Relaxed structures: TaPtGa

In TaPtGa, every Ta atom was replaced by V or Nb. Each began in the structure of TaPtGa, and the atoms and the lattice relaxed within its symmetry.

TaPtGa (F-43m), relaxed in vdW-DF-C09 (SIESTA):
{"group": "F-43m", "cell": {"a": 6.007}, "sites": [["Ga", "4b", 0, 0, 0.5], ["Pt", "4c", 0.25, 0.25, 0.25], ["Ta", "4a", 0, 0, 0]]}

VPtGa (F-43m), relaxed in vdW-DF-C09 (SIESTA):
{"group": "F-43m", "cell": {"a": 5.846}, "sites": [["Ga", "4b", 0, 0, 0.5], ["Pt", "4c", 0.25, 0.25, 0.25], ["V", "4a", 0, 0, 0]]}

NbPtGa (F-43m), relaxed in vdW-DF-C09 (SIESTA):
{"group": "F-43m", "cell": {"a": 6.016}, "sites": [["Ga", "4b", 0, 0, 0.5], ["Nb", "4a", 0, 0, 0], ["Pt", "4c", 0.25, 0.25, 0.25]]}

VPtGa (F-43m), held on the lattice of TaPtGa, relaxed in r2SCAN (VASP):
{"group": "F-43m", "cell": {"a": 6.021}, "sites": [["Ga", "4b", 0, 0, 0.5], ["Pt", "4c", 0.25, 0.25, 0.25], ["V", "4a", 0, 0, 0]]}

VPtGa (F-43m), held on the lattice of TaPtGa, relaxed in PBEsol (VASP):
{"group": "F-43m", "cell": {"a": 5.993}, "sites": [["Ga", "4b", 0, 0, 0.5], ["Pt", "4c", 0.25, 0.25, 0.25], ["V", "4a", 0, 0, 0]]}

VPtGa (F-43m), held on the lattice of TaPtGa, relaxed in LDA (GPAW):
{"group": "F-43m", "cell": {"a": 5.949}, "sites": [["Ga", "4b", 0, 0, 0.5], ["Pt", "4c", 0.25, 0.25, 0.25], ["V", "4a", 0, 0, 0]]}

VPtGa (F-43m), held on the lattice of TaPtGa, relaxed in SCAN (GPAW):
{"group": "F-43m", "cell": {"a": 5.962}, "sites": [["Ga", "4b", 0, 0, 0.5], ["Pt", "4c", 0.25, 0.25, 0.25], ["V", "4a", 0, 0, 0]]}

VPtGa (F-43m), held on the lattice of TaPtGa, relaxed in vdW-DF-C09 (SIESTA):
{"group": "F-43m", "cell": {"a": 6.007}, "sites": [["Ga", "4b", 0, 0, 0.5], ["Pt", "4c", 0.25, 0.25, 0.25], ["V", "4a", 0, 0, 0]]}
